Relaxed structures: MgH2

Hydrostatic pressure was applied to MgH2. The atoms and the lattice relaxed at each pressure.

MgH2 (P42/mnm), relaxed in r2SCAN (VASP):
{"group": "P4_2/mnm", "cell": {"a": 4.472, "c": 2.989}, "sites": [["H", "4f", 0.1953, 0.8047, 0.5], ["Mg", "2a", 0, 0, 0]]}

MgH2 (P42/mnm), relaxed in LDA (GPAW):
{"group": "P4_2/mnm", "cell": {"a": 4.418, "c": 2.971}, "sites": [["H", "4f", 0.1957, 0.8043, 0.5], ["Mg", "2a", 0, 0, 0]]}

MgH2 (P42/mnm), relaxed in TM (VASP):
{"group": "P4_2/mnm", "cell": {"a": 4.43, "c": 2.98}, "sites": [["H", "4f", 0.1956, 0.8044, 0.5], ["Mg", "2a", 0, 0, 0]]}

MgH2 (P42/mnm), at 1.5 GPa, relaxed in r2SCAN (VASP):
{"group": "P4_2/mnm", "cell": {"a": 4.424, "c": 2.973}, "sites": [["H", "4f", 0.1954, 0.8046, 0.5], ["Mg", "2a", 0, 0, 0]]}

MgH2 (P42/mnm), at 1.5 GPa, relaxed in PBEsol (VASP):
{"group": "P4_2/mnm", "cell": {"a": 4.419, "c": 2.989}, "sites": [["H", "4f", 0.1955, 0.8045, 0.5], ["Mg", "2a", 0, 0, 0]]}

MgH2 (P42/mnm), at 1.5 GPa, relaxed in LDA (GPAW):
{"group": "P4_2/mnm", "cell": {"a": 4.371, "c": 2.955}, "sites": [["H", "4f", 0.1956, 0.8044, 0.5], ["Mg", "2a", 0, 0, 0]]}

MgH2 (P42/mnm), at 1.5 GPa, relaxed in TM (VASP):
{"group": "P4_2/mnm", "cell": {"a": 4.381, "c": 2.967}, "sites": [["H", "4f", 0.1951, 0.8049, 0.5], ["Mg", "2a", 0, 0, 0]]}

MgH2 (P42/mnm), at 3 GPa, relaxed in r2SCAN (VASP):
{"group": "P4_2/mnm", "cell": {"a": 4.381, "c": 2.958}, "sites": [["H", "4f", 0.1955, 0.8045, 0.5], ["Mg", "2a", 0, 0, 0]]}

MgH2 (P42/mnm), at 3 GPa, relaxed in PBEsol (VASP):
{"group": "P4_2/mnm", "cell": {"a": 4.373, "c": 2.975}, "sites": [["H", "4f", 0.1954, 0.8046, 0.5], ["Mg", "2a", 0, 0, 0]]}

MgH2 (P42/mnm), at 3 GPa, relaxed in LDA (GPAW):
{"group": "P4_2/mnm", "cell": {"a": 4.328, "c": 2.941}, "sites": [["H", "4f", 0.1955, 0.8045, 0.5], ["Mg", "2a", 0, 0, 0]]}

MgH2 (P42/mnm), at 3 GPa, relaxed in TM (VASP):
{"group": "P4_2/mnm", "cell": {"a": 4.341, "c": 2.953}, "sites": [["H", "4f", 0.1953, 0.8047, 0.5], ["Mg", "2a", 0, 0, 0]]}

MgH2 (P42/mnm), at 4.5 GPa, relaxed in r2SCAN (VASP):
{"group": "P4_2/mnm", "cell": {"a": 4.341, "c": 2.944}, "sites": [["H", "4f", 0.1954, 0.8046, 0.5], ["Mg", "2a", 0, 0, 0]]}

MgH2 (P42/mnm), at 4.5 GPa, relaxed in PBEsol (VASP):
{"group": "P4_2/mnm", "cell": {"a": 4.331, "c": 2.962}, "sites": [["H", "4f", 0.1952, 0.8048, 0.5], ["Mg", "2a", 0, 0, 0]]}

MgH2 (P42/mnm), at 4.5 GPa, relaxed in LDA (GPAW):
{"group": "P4_2/mnm", "cell": {"a": 4.289, "c": 2.929}, "sites": [["H", "4f", 0.1954, 0.8046, 0.5], ["Mg", "2a", 0, 0, 0]]}

MgH2 (P42/mnm), at 4.5 GPa, relaxed in TM (VASP):
{"group": "P4_2/mnm", "cell": {"a": 4.302, "c": 2.94}, "sites": [["H", "4f", 0.1953, 0.8047, 0.5], ["Mg", "2a", 0, 0, 0]]}
